Relaxed structures: TiSn

In TiSn, every Ti atom was replaced by Co, Pd or Pt. Each began in the structure of TiSn, and the atoms and the lattice relaxed within its symmetry.

TiSn (P63/mmc), relaxed in SOGGA (VASP) (doubtful: it relaxed to a cell whose proportions differ from the given one's by over 8%):
{"group": "P6_3/mmc", "cell": {"a": 3.75, "c": 6.932}, "sites": [["Sn", "2d", "1/3", "2/3", 0.75], ["Ti", "2a", 0, 0, 0]]}

TiSn (P63/mmc), relaxed in rVV10 (VASP):
{"group": "P6_3/mmc", "cell": {"a": 3.961, "c": 6.74}, "sites": [["Sn", "2d", "1/3", "2/3", 0.75], ["Ti", "2a", 0, 0, 0]]}

TiSn (P63/mmc), relaxed in LAK (VASP):
{"group": "P6_3/mmc", "cell": {"a": 4.002, "c": 6.698}, "sites": [["Sn", "2d", "1/3", "2/3", 0.75], ["Ti", "2a", 0, 0, 0]]}

CoSn (P63/mmc), relaxed in SOGGA (VASP):
{"group": "P6_3/mmc", "cell": {"a": 3.824, "c": 5.139}, "sites": [["Co", "2a", 0, 0, 0], ["Sn", "2d", "1/3", "2/3", 0.75]]}

CoSn (P63/mmc), relaxed in rVV10 (VASP):
{"group": "P6_3/mmc", "cell": {"a": 3.914, "c": 5.307}, "sites": [["Co", "2a", 0, 0, 0], ["Sn", "2d", "1/3", "2/3", 0.75]]}

CoSn (P63/mmc), relaxed in LAK (VASP):
{"group": "P6_3/mmc", "cell": {"a": 3.919, "c": 5.286}, "sites": [["Co", "2a", 0, 0, 0], ["Sn", "2d", "1/3", "2/3", 0.75]]}

CoSn (P63/mmc), relaxed in HSE06 (our DFT code):
{"group": "P6_3/mmc", "cell": {"a": 3.766, "c": 5.343}, "sites": [["Co", "2a", 0, 0, 0], ["Sn", "2d", "1/3", "2/3", 0.75]]}

PdSn (P63/mmc), relaxed in SOGGA (VASP):
{"group": "P6_3/mmc", "cell": {"a": 4.061, "c": 5.466}, "sites": [["Pd", "2a", 0, 0, 0], ["Sn", "2d", "1/3", "2/3", 0.75]]}

PdSn (P63/mmc), relaxed in rVV10 (VASP):
{"group": "P6_3/mmc", "cell": {"a": 4.168, "c": 5.665}, "sites": [["Pd", "2a", 0, 0, 0], ["Sn", "2d", "1/3", "2/3", 0.75]]}

PdSn (P63/mmc), relaxed in HSE06 (our DFT code):
{"group": "P6_3/mmc", "cell": {"a": 3.988, "c": 5.82}, "sites": [["Pd", "2a", 0, 0, 0], ["Sn", "2d", "1/3", "2/3", 0.75]]}

PtSn (P63/mmc), relaxed in SOGGA (VASP):
{"group": "P6_3/mmc", "cell": {"a": 4.108, "c": 5.419}, "sites": [["Pt", "2a", 0, 0, 0], ["Sn", "2d", "1/3", "2/3", 0.75]]}

PtSn (P63/mmc), held on the lattice of TiSn, relaxed in r2SCAN (our DFT code):
{"group": "P6_3/mmc", "cell": {"a": 3.916, "c": 6.695}, "sites": [["Pt", "2a", 0, 0, 0], ["Sn", "2d", "1/3", "2/3", 0.75]]}

PtSn (P63/mmc), held on the lattice of TiSn, relaxed in PBEsol (our DFT code):
{"group": "P6_3/mmc", "cell": {"a": 3.823, "c": 6.778}, "sites": [["Pt", "2a", 0, 0, 0], ["Sn", "2d", "1/3", "2/3", 0.75]]}

PtSn (P63/mmc), held on the lattice of TiSn, relaxed in SOGGA (VASP) (doubtful: it relaxed to a cell whose proportions differ from the given one's by over 8%):
{"group": "P6_3/mmc", "cell": {"a": 3.75, "c": 6.932}, "sites": [["Pt", "2a", 0, 0, 0], ["Sn", "2d", "1/3", "2/3", 0.75]]}

PtSn (P63/mmc), held on the lattice of TiSn, relaxed in rVV10 (VASP):
{"group": "P6_3/mmc", "cell": {"a": 3.961, "c": 6.74}, "sites": [["Pt", "2a", 0, 0, 0], ["Sn", "2d", "1/3", "2/3", 0.75]]}

PtSn (P63/mmc), held on the lattice of TiSn, relaxed in LAK (VASP):
{"group": "P6_3/mmc", "cell": {"a": 4.002, "c": 6.698}, "sites": [["Pt", "2a", 0, 0, 0], ["Sn", "2d", "1/3", "2/3", 0.75]]}

PtSn (P63/mmc), held on the lattice of TiSn, relaxed in HSE06 (our DFT code):
{"group": "P6_3/mmc", "cell": {"a": 3.913, "c": 6.639}, "sites": [["Pt", "2a", 0, 0, 0], ["Sn", "2d", "1/3", "2/3", 0.75]]}
